Relaxed structures: Fe2CoPd

Films of Fe2CoPd with (110) faces were cut to different thicknesses. Each has the bulk's composition, and bare surfaces. Indices refer to the conventional cell of the ordered crystal (P4/mmm). The in-plane lattice was held at the bulk's, and all atoms relaxed.

The (110) surface of Fe2CoPd (P4/mmm), 3.8 Å film, spin-polarized, relaxed in PBEsol (VASP):
8
Lattice="6.6659 0 0 0 3.8095 0 0 0 14.9039" pbc="T T F"
Pd 0 0 6.497
Co 3.333 0 6.514
Fe 1.879 1.905 6.612
Fe 4.787 1.905 6.612
Fe 1.879 0 8.292
Fe 4.787 0 8.292
Pd 0 1.905 8.407
Co 3.333 1.905 8.39

The (110) surface of Fe2CoPd (P4/mmm), 5.7 Å film, spin-polarized, relaxed in PBEsol (VASP):
12
Lattice="6.6659 0 0 0 3.8095 0 0 0 16.8077" pbc="T T F"
Pd 0 0 6.47
Co 3.333 0 6.57
Fe 1.897 1.905 6.559
Fe 4.769 1.905 6.559
Fe 1.805 0 8.404
Fe 4.861 0 8.404
Pd 0 1.905 8.404
Co 3.333 1.905 8.404
Co 3.333 0 10.238
Fe 1.897 1.905 10.249
Fe 4.769 1.905 10.249
Pd 0 0 10.338

The (110) surface of Fe2CoPd (P4/mmm), 7.6 Å film, spin-polarized, relaxed in PBEsol (VASP):
16
Lattice="6.6659 0 0 0 3.8095 0 0 0 18.7115" pbc="T T F"
Pd 0 0 6.463
Co 3.333 0 6.569
Fe 1.906 1.905 6.581
Fe 4.76 1.905 6.581
Fe 1.818 0 8.387
Fe 4.848 0 8.387
Pd 0 1.905 8.373
Co 3.333 1.905 8.437
Pd 0 0 10.339
Co 3.333 0 10.275
Fe 1.818 1.905 10.324
Fe 4.848 1.905 10.324
Fe 1.906 0 12.13
Fe 4.76 0 12.13
Co 3.333 1.905 12.143
Pd 0 1.905 12.249
